Computed properties of Ca2LaO3 (P-3m1)

Ca2LaO3 was modelled from Ca2GdO3 (P-3m1) by replacing Gd by La.

The geometry is from PBEsol (our DFT code, 420 eV cutoff) under symmetry constraints. Values from the hybrid HSE06 (our DFT code), the machine-learned potential MACE-MPA-0 and r2SCAN (our DFT code) follow a separate relaxation.

Computing times, on virtual CPUs of a shared Intel Xeon server
Method | k-points | One run
PBEsol (our DFT code) | 13×13×5 | 23 s on 1 CPU
r2SCAN (our DFT code) | 13×13×5 | 51 s on 1 CPU
SCAN+rVV10 (VASP) | 13×13×5 | not given
HSE06 (our DFT code) | 11×11×4 | 3.1 min on 16 CPUs
MACE-MPA-0 | n/a | under 1 s on 1 CPU
One run is the wall time to compute the 6-atom cell from scratch, at fixed geometry with those k-points, plus any analysis of its bands, orbitals and charges, which differs between methods.

HSE06 tends to make a metal's bands too wide and its moments too large, so a GGA is often nearer to measurement. The density of states is a broadened average over interpolated bands, and can be 20% or more from the value at the Fermi level itself.

data_Ca2LaO3
_symmetry_space_group_name_H-M 'P-3m1'
_symmetry_Int_Tables_number 164
_cell_length_a 3.417
_cell_length_b 3.417
_cell_length_c 8.629
_cell_angle_alpha 90
_cell_angle_beta 90
_cell_angle_gamma 120
loop_
_atom_site_label
_atom_site_fract_x
_atom_site_fract_y
_atom_site_fract_z
O1 0 0 0.5
O2 0.6667 0.3333 0.1855
Ca1 0.3333 0.6667 0.3423
La1 0 0 0

Property | Method and value
Formation energy (eV/atom) | PBEsol gives −2.959, HSE06 gives −2.894, MACE-MPA-0 gives −3.004, r2SCAN gives −3.110
Volume per atom (Å³) | PBEsol gives 14.54, HSE06 gives 14.84, MACE-MPA-0 gives 15.43, r2SCAN gives 14.87
Bulk modulus (GPa) | PBEsol gives 120, MACE-MPA-0 gives 108, r2SCAN gives 119
Density of states at E_F (states/eV per atom) | PBEsol gives 0.22, HSE06 gives 0.17, r2SCAN gives 0.21
Shear modulus (GPa) | PBEsol gives 74, MACE-MPA-0 gives 67, r2SCAN gives 74
Debye temperature from elasticity (K) | PBEsol gives 516, MACE-MPA-0 gives 495, r2SCAN gives 518
Highest phonon at Γ (cm⁻¹) | PBEsol gives 470, MACE-MPA-0 gives 420, r2SCAN gives 484

It has no band gap in PBEsol. It has none in HSE06 either.

At 0 K, PBEsol finds no imaginary vibration at the zone centre.